Relaxed structures: PuRu

Films of PuRu with (110) faces were cut to different thicknesses. Each has the bulk's composition, and bare surfaces. The in-plane lattice was held at the bulk's, and all atoms relaxed.

PuRu (Pm-3m), spin-polarized, relaxed in PBEsol (doubtful):
{"group": "Pm-3m", "cell": {"a": 3.323}, "sites": [["Pu", "1a", 0, 0, 0], ["Ru", "1b", 0.5, 0.5, 0.5]]}

The (110) surface of PuRu (Pm-3m), 7.0 Å film, spin-polarized, relaxed in PBEsol (doubtful):
6
Lattice="3.3227 0 0 0 4.699 0 0 0 17.6989" pbc="T T F"
Pu 0 2.349 6.374
Ru 1.661 0 6.869
Pu 0 0 8.849
Ru 1.661 2.349 8.849
Ru 1.661 0 10.83
Pu 0 2.349 11.325

The (110) surface of PuRu (Pm-3m), 9.4 Å film, spin-polarized, relaxed in PBEsol (doubtful):
8
Lattice="3.3227 0 0 0 4.699 0 0 0 20.0484" pbc="T T F"
Pu 0 2.349 6.389
Ru 1.661 0 6.905
Ru 1.661 2.349 8.75
Pu 0 0 8.931
Pu 0 2.349 11.117
Ru 1.661 0 11.298
Ru 1.661 2.349 13.143
Pu 0 0 13.66

The (110) surface of PuRu (Pm-3m), 11.7 Å film, spin-polarized, relaxed in PBEsol (doubtful):
10
Lattice="3.3227 0 0 0 4.699 0 0 0 22.3979" pbc="T T F"
Pu 0 2.349 6.384
Ru 1.661 0 6.882
Ru 1.661 2.349 8.76
Pu 0 0 8.897
Ru 1.661 0 11.199
Pu 0 2.349 11.199
Pu 0 0 13.501
Ru 1.661 2.349 13.638
Ru 1.661 0 15.516
Pu 0 2.349 16.013

The (110) surface of PuRu (Pm-3m), 14.1 Å film, spin-polarized, relaxed in PBEsol (doubtful):
12
Lattice="3.3227 0 0 0 4.699 0 0 0 24.7473" pbc="T T F"
Pu 0 2.349 6.381
Ru 1.661 0 6.885
Ru 1.661 2.349 8.752
Pu 0 0 8.909
Ru 1.661 0 11.228
Pu 0 2.349 11.165
Ru 1.661 2.349 13.52
Pu 0 0 13.582
Pu 0 2.349 15.838
Ru 1.661 0 15.996
Ru 1.661 2.349 17.863
Pu 0 0 18.366
